Relaxed structures: LaGa3

One point defect at a time was put into LaGa3: Ga vacancy; La-on-Ga antisite; La vacancy. The perfect cell has 24 atoms. Its lattice was held, and the atoms relaxed.

LaGa3 (P63/mmc), relaxed in r2SCAN:
{"group": "P6_3/mmc", "cell": {"a": 6.676, "c": 4.48}, "sites": [["Ga", "6h", 0.1371, 0.2743, 0.75], ["La", "2c", "1/3", "2/3", 0.25]]}

LaGa3 (P63/mmc), relaxed in PBEsol:
{"group": "P6_3/mmc", "cell": {"a": 6.565, "c": 4.47}, "sites": [["Ga", "6h", 0.1398, 0.2796, 0.25], ["La", "2d", "1/3", "2/3", 0.75]]}

A neutral Ga vacancy in LaGa3 (P63/mmc), 24-atom cell, relaxed in r2SCAN:
23
Lattice="3.3379 -5.7814 -4.4796 -6.6758 0 -4.4796 3.3379 5.7814 -4.4796" pbc="T T T"
Ga 0.028 -1.57 -10.082
Ga -1.394 0.784 -10.042
Ga 1.403 0.82 -10.041
La -0.015 -3.84 -7.858
Ga -3.338 -4.204 -7.839
Ga -1.333 -0.806 -7.782
Ga 1.349 -0.8 -7.796
Ga 5.291 -0.771 -7.848
Ga 0.006 1.595 -7.818
La 3.353 1.941 -7.82
La -3.338 1.958 -7.839
Ga -1.953 5.01 -7.83
Ga 1.934 -4.961 -5.637
La -3.402 -1.913 -5.609
La 3.402 -1.913 -5.59
Ga -1.392 0.733 -5.596
Ga 1.392 0.733 -5.603
Ga -5.282 0.784 -5.636
La 0 3.837 -5.599
Ga 3.31 4.212 -5.596
Ga -1.349 -0.8 -3.403
Ga 1.333 -0.806 -3.416
Ga -0.006 1.595 -3.381

A neutral Ga vacancy in LaGa3 (P63/mmc), 24-atom cell, relaxed in PBEsol:
23
Lattice="3.2824 -5.6854 -4.47 -6.5649 0 -4.47 3.2824 5.6854 -4.47" pbc="T T T"
Ga 0.02 -1.585 -10.058
Ga -1.403 0.79 -10.034
Ga 1.394 0.805 -10.026
Ga -3.282 -4.103 -7.822
La -0.01 -3.772 -7.82
Ga -1.338 -0.802 -7.772
Ga 1.357 -0.804 -7.781
Ga 5.176 -0.783 -7.829
Ga 0.004 1.608 -7.815
La -3.282 1.916 -7.822
La 3.293 1.914 -7.825
Ga -1.894 4.902 -7.815
Ga 1.889 -4.88 -5.619
La -3.34 -1.881 -5.601
La 3.34 -1.881 -5.574
Ga -1.399 0.744 -5.578
Ga 1.399 0.744 -5.596
Ga -5.162 0.79 -5.611
La 0 3.77 -5.587
Ga 3.263 4.1 -5.587
Ga -1.357 -0.804 -3.394
Ga 1.338 -0.802 -3.403
Ga -0.004 1.608 -3.36

A neutral La-on-Ga antisite in LaGa3 (P63/mmc), 24-atom cell, relaxed in r2SCAN:
24
Lattice="3.3379 -5.7814 -4.4796 -6.6758 0 -4.4796 3.3379 5.7814 -4.4796" pbc="T T T"
Ga 0.046 -1.516 -10.16
Ga -1.296 0.82 -9.986
Ga 1.471 0.892 -10.029
La -0.026 -3.925 -8.115
Ga -1.364 -0.771 -7.863
Ga 1.405 -0.766 -7.899
Ga 5.286 -0.738 -7.857
Ga -3.338 -4.176 -7.839
Ga 0.039 1.622 -7.782
La -3.338 1.986 -7.839
Ga -1.948 5.044 -7.821
La 3.364 1.857 -7.563
Ga -5.38 0.82 -5.693
Ga 1.867 -4.89 -5.649
La 0 -2.191 -5.599
La -3.496 -1.88 -5.603
La 3.496 -1.88 -5.596
Ga -1.349 0.737 -5.636
Ga 1.349 0.737 -5.563
La 0 3.867 -5.599
Ga 3.292 4.266 -5.519
Ga -0.039 1.622 -3.417
Ga -1.405 -0.766 -3.3
Ga 1.364 -0.771 -3.336

A neutral La-on-Ga antisite in LaGa3 (P63/mmc), 24-atom cell, relaxed in PBEsol:
24
Lattice="3.2824 -5.6854 -4.47 -6.5649 0 -4.47 3.2824 5.6854 -4.47" pbc="T T T"
Ga 0.038 -1.525 -10.131
Ga -1.302 0.817 -9.978
Ga 1.462 0.875 -10.016
La -0.024 -3.843 -8.065
Ga 1.407 -0.769 -7.877
Ga -3.282 -4.07 -7.822
Ga -1.371 -0.77 -7.845
Ga 5.171 -0.748 -7.842
Ga 0.036 1.634 -7.78
La -3.282 1.944 -7.822
Ga -1.889 4.938 -7.803
La 3.306 1.842 -7.58
Ga -5.263 0.817 -5.667
Ga 1.82 -4.811 -5.629
La 0 -2.161 -5.587
La -3.424 -1.848 -5.589
La 3.424 -1.848 -5.586
Ga -1.346 0.737 -5.619
Ga 1.346 0.737 -5.556
La 0 3.796 -5.587
Ga 3.244 4.16 -5.514
Ga -0.036 1.634 -3.395
Ga -1.407 -0.769 -3.298
Ga 1.371 -0.77 -3.33

A neutral La vacancy in LaGa3 (P63/mmc), 24-atom cell, relaxed in r2SCAN:
{"group": "R32", "cell": {"a": 11.563, "c": 13.439}, "sites": [["Ga", "9d", 0, 0.5317, 0], ["Ga", "9e", 0, 0.8001, 0.5], ["Ga", "18f", 0.0015, 0.8248, 0.842], ["Ga", "18f", 0.0026, 0.532, 0.6654], ["La", "6c", 0, 0, 0.3374], ["La", "9e", 0, 0.3313, 0.5]]}

A neutral La vacancy in LaGa3 (P63/mmc), 24-atom cell, relaxed in PBEsol:
{"group": "R32", "cell": {"a": 11.371, "c": 13.41}, "sites": [["Ga", "9d", 0, 0.5299, 0], ["Ga", "9e", 0, 0.8005, 0.5], ["Ga", "18f", 0.0013, 0.8333, 0.8444], ["Ga", "18f", 0.0024, 0.5291, 0.6641], ["La", "6c", 0, 0, 0.3388], ["La", "9e", 0, 0.3305, 0.5]]}
